Relaxed structures: CaSO4

In CaSO4, every Ca atom was replaced by Mg, Sr or Ba. Each began in the structure of CaSO4, and the atoms and the lattice relaxed within its symmetry.

CaSO4 (I41/amd), relaxed in r2SCAN (VASP):
{"group": "I4_1/amd", "origin": 2, "cell": {"a": 6.988, "c": 6.074}, "sites": [["Ca", "4b", 0, 0.25, 0.375], ["O", "16h", 0, 0.0814, 0.7288], ["S", "4a", 0, 0.25, 0.875]]}

CaSO4 (I41/amd), relaxed in PBEsol (VASP):
{"group": "I4_1/amd", "origin": 2, "cell": {"a": 6.99, "c": 6.042}, "sites": [["Ca", "4b", 0, 0.25, 0.375], ["O", "16h", 0, 0.0807, 0.7266], ["S", "4a", 0, 0.25, 0.875]]}

CaSO4 (I41/amd), relaxed in LDA (Quantum ESPRESSO):
{"group": "I4_1/amd", "origin": 2, "cell": {"a": 6.871, "c": 5.973}, "sites": [["Ca", "4b", 0, 0.25, 0.375], ["O", "16h", 0, 0.0784, 0.7254], ["S", "4a", 0, 0.25, 0.875]]}

MgSO4 (I41/amd), relaxed in r2SCAN (VASP):
{"group": "I4_1/amd", "origin": 2, "cell": {"a": 6.511, "c": 5.691}, "sites": [["Mg", "4b", 0, 0.25, 0.375], ["O", "16h", 0, 0.0717, 0.7155], ["S", "4a", 0, 0.25, 0.875]]}

MgSO4 (I41/amd), relaxed in PBEsol (VASP):
{"group": "I4_1/amd", "origin": 2, "cell": {"a": 6.55, "c": 5.686}, "sites": [["Mg", "4b", 0, 0.25, 0.375], ["O", "16h", 0, 0.0718, 0.7139], ["S", "4a", 0, 0.25, 0.875]]}

MgSO4 (I41/amd), relaxed in LDA (Quantum ESPRESSO):
{"group": "I4_1/amd", "origin": 2, "cell": {"a": 6.441, "c": 5.664}, "sites": [["Mg", "4b", 0, 0.25, 0.375], ["O", "16h", 0, 0.0694, 0.7139], ["S", "4a", 0, 0.25, 0.875]]}

SrSO4 (I41/amd), relaxed in r2SCAN (VASP):
{"group": "I4_1/amd", "origin": 2, "cell": {"a": 7.252, "c": 6.385}, "sites": [["O", "16h", 0, 0.0864, 0.7372], ["S", "4a", 0, 0.25, 0.875], ["Sr", "4b", 0, 0.25, 0.375]]}

SrSO4 (I41/amd), relaxed in PBEsol (VASP):
{"group": "I4_1/amd", "origin": 2, "cell": {"a": 7.254, "c": 6.347}, "sites": [["O", "16h", 0, 0.0856, 0.7351], ["S", "4a", 0, 0.25, 0.875], ["Sr", "4b", 0, 0.25, 0.375]]}

SrSO4 (I41/amd), relaxed in LDA (Quantum ESPRESSO):
{"group": "I4_1/amd", "origin": 2, "cell": {"a": 7.134, "c": 6.278}, "sites": [["O", "16h", 0, 0.0835, 0.7341], ["S", "4a", 0, 0.25, 0.875], ["Sr", "4b", 0, 0.25, 0.375]]}

BaSO4 (I41/amd), relaxed in PBEsol (VASP):
{"group": "I4_1/amd", "origin": 2, "cell": {"a": 7.538, "c": 6.691}, "sites": [["Ba", "4b", 0, 0.25, 0.375], ["O", "16h", 0, 0.0909, 0.7432], ["S", "4a", 0, 0.25, 0.875]]}

BaSO4 (I41/amd), relaxed in LDA (Quantum ESPRESSO):
{"group": "I4_1/amd", "origin": 2, "cell": {"a": 7.449, "c": 6.666}, "sites": [["Ba", "4b", 0, 0.25, 0.375], ["O", "16h", 0, 0.0896, 0.7434], ["S", "4a", 0, 0.25, 0.875]]}

SrSO4 (I41/amd), held on the lattice of CaSO4, relaxed in r2SCAN (VASP):
{"group": "I4_1/amd", "origin": 2, "cell": {"a": 6.988, "c": 6.075}, "sites": [["O", "16h", 0, 0.0805, 0.734], ["S", "4a", 0, 0.25, 0.875], ["Sr", "4b", 0, 0.25, 0.375]]}

SrSO4 (I41/amd), held on the lattice of CaSO4, relaxed in PBEsol (VASP):
{"group": "I4_1/amd", "origin": 2, "cell": {"a": 6.99, "c": 6.042}, "sites": [["O", "16h", 0, 0.0796, 0.7321], ["S", "4a", 0, 0.25, 0.875], ["Sr", "4b", 0, 0.25, 0.375]]}

SrSO4 (I41/amd), held on the lattice of CaSO4, relaxed in LDA (Quantum ESPRESSO):
{"group": "I4_1/amd", "origin": 2, "cell": {"a": 6.871, "c": 5.974}, "sites": [["O", "16h", 0, 0.0775, 0.7311], ["S", "4a", 0, 0.25, 0.875], ["Sr", "4b", 0, 0.25, 0.375]]}
